Relaxed structures: CaCu2Al

Films of CaCu2Al with (11-20) faces were cut to different thicknesses. Each has the bulk's composition, and bare surfaces. The in-plane lattice was held at the bulk's, and all atoms relaxed.

CaCu2Al (R3m), relaxed in PBEsol:
{"group": "R3m", "cell": {"a": 4.168, "c": 15.371}, "sites": [["Al", "3a", 0, 0, 0.1957], ["Ca", "3a", 0, 0, 0.003], ["Cu", "3a", 0, 0, 0.4922], ["Cu", "3a", 0, 0, 0.8099]]}

The (11-20) surface of CaCu2Al (R3m), 4.2 Å film, relaxed in r2SCAN:
8
Lattice="7.091 -0.0141 0 -2.1158 5.3107 0 0 0 15.0839" pbc="T T F"
Al 0.351 4.68 6.447
Cu 5.874 2.715 6.528
Cu 4.663 0.568 6.609
Ca 2.599 2.633 6.7
Ca -2.004 5.295 8.383
Cu 0.06 3.23 8.475
Cu 3.386 0.066 8.556
Al 4.954 2.018 8.637

The (11-20) surface of CaCu2Al (R3m), 4.2 Å film, relaxed in PBEsol:
8
Lattice="7.0294 0 0 -2.087 5.2617 0 0 0 15.0839" pbc="T T F"
Al 0.343 4.65 6.434
Cu 5.826 2.699 6.529
Cu 4.636 0.56 6.605
Ca 2.586 2.623 6.715
Ca -1.973 5.254 8.369
Cu 0.078 3.191 8.478
Cu 3.355 0.068 8.555
Al 4.901 2.019 8.65

The (11-20) surface of CaCu2Al (R3m), 6.3 Å film, relaxed in r2SCAN:
12
Lattice="7.091 -0.0141 0 -2.1158 5.3107 0 0 0 17.1679" pbc="T T F"
Ca 2.634 2.641 6.449
Al 0.318 4.628 6.498
Cu -0.911 2.469 6.607
Cu 4.61 0.532 6.7
Ca 0.002 0.086 8.584
Cu 3.002 0.438 8.584
Al 4.845 2.143 8.584
Cu 0.153 3.308 8.584
Cu 4.61 0.532 10.468
Cu -0.911 2.469 10.561
Ca 2.634 2.641 10.719
Al 0.318 4.628 10.67

The (11-20) surface of CaCu2Al (R3m), 6.3 Å film, relaxed in PBEsol:
12
Lattice="7.0294 0 0 -2.087 5.2617 0 0 0 17.1679" pbc="T T F"
Ca 2.59 2.641 6.507
Al 0.278 4.61 6.497
Cu -0.859 2.409 6.604
Cu 4.576 0.534 6.704
Ca -0.011 0.089 8.584
Cu 2.993 0.432 8.584
Al 4.819 2.161 8.584
Cu 0.197 3.262 8.584
Cu 4.576 0.534 10.464
Cu -0.859 2.409 10.564
Ca 2.59 2.641 10.661
Al 0.278 4.61 10.671

The (11-20) surface of CaCu2Al (R3m), 8.3 Å film, relaxed in r2SCAN:
16
Lattice="7.091 -0.0141 0 -2.1158 5.3107 0 0 0 19.2518" pbc="T T F"
Ca 2.573 2.528 6.359
Al 0.358 4.598 6.479
Cu 4.642 0.51 6.636
Cu -0.791 2.409 6.597
Al 4.847 2.123 8.51
Ca 0.036 0.115 8.601
Cu 3.214 0.27 8.621
Cu 0.029 3.353 8.652
Cu 4.632 0.691 10.599
Cu 5.701 2.918 10.631
Ca 2.523 2.763 10.651
Al 0.243 4.785 10.742
Cu 0.039 3.173 12.616
Cu 1.697 5.057 12.655
Al 4.962 1.936 12.773
Ca -2.03 5.191 12.893

The (11-20) surface of CaCu2Al (R3m), 8.3 Å film, relaxed in PBEsol:
16
Lattice="7.0294 0 0 -2.087 5.2617 0 0 0 19.2518" pbc="T T F"
Ca 2.518 2.536 6.441
Al 0.301 4.587 6.488
Cu 4.609 0.508 6.639
Cu -0.72 2.332 6.602
Al 4.815 2.137 8.507
Ca 0.027 0.117 8.649
Cu 3.196 0.276 8.619
Cu 0.064 3.31 8.66
Cu 4.622 0.679 10.592
Ca 2.498 2.748 10.602
Cu 5.668 2.907 10.633
Al 0.257 4.768 10.745
Cu 0.051 3.138 12.613
Cu 1.751 4.963 12.65
Al 4.859 1.956 12.764
Ca -2.041 5.167 12.811

The (11-20) surface of CaCu2Al (R3m), 10.4 Å film, relaxed in r2SCAN:
20
Lattice="7.091 -0.0141 0 -2.1158 5.3107 0 0 0 21.3358" pbc="T T F"
Ca 2.604 2.602 6.504
Al 0.346 4.643 6.452
Cu 4.636 0.552 6.65
Cu -0.934 2.526 6.597
Ca 0.016 0.072 8.482
Cu 3.264 0.222 8.614
Al 4.891 2.104 8.638
Cu 0.086 3.315 8.595
Cu 4.581 0.618 10.668
Cu -0.819 2.413 10.668
Ca 2.419 2.633 10.668
Al 0.211 4.688 10.668
Cu 3.264 0.222 12.722
Al 4.891 2.104 12.698
Cu 0.086 3.315 12.741
Ca 0.016 0.072 12.854
Cu 4.636 0.552 14.686
Cu -0.934 2.526 14.739
Ca 2.604 2.602 14.832
Al 0.346 4.643 14.884

The (11-20) surface of CaCu2Al (R3m), 10.4 Å film, relaxed in PBEsol:
20
Lattice="7.0294 0 0 -2.087 5.2617 0 0 0 21.3358" pbc="T T F"
Al 0.316 4.634 6.47
Cu -0.919 2.494 6.61
Ca 2.577 2.616 6.581
Cu 4.596 0.562 6.664
Ca 0.001 0.072 8.501
Cu 3.239 0.226 8.629
Cu 0.117 3.269 8.602
Al 4.851 2.118 8.671
Cu 4.569 0.584 10.668
Cu -0.731 2.312 10.668
Ca 2.402 2.614 10.668
Al 0.186 4.646 10.668
Cu 3.239 0.226 12.707
Al 4.851 2.118 12.665
Cu 0.117 3.269 12.734
Ca 0.001 0.072 12.835
Cu 4.596 0.562 14.672
Cu -0.919 2.494 14.726
Ca 2.577 2.616 14.755
Al 0.316 4.634 14.866
